Relaxed structures: Ag3BO3

In Ag3BO3, every O atom was replaced by S or Se. Each began in the structure of Ag3BO3, and the atoms and the lattice relaxed within its symmetry.

Ag3BO3 (R-3c), relaxed in PBE (GPAW) (doubtful):
{"group": "R-3c", "cell": {"a": 9.799, "c": 14.567}, "sites": [["Ag", "36f", 0.0006, 0.4995, 0.6253], ["B", "12c", 0, 0, 0.1243], ["O", "36f", 0.0019, 0.1425, 0.6242]]}
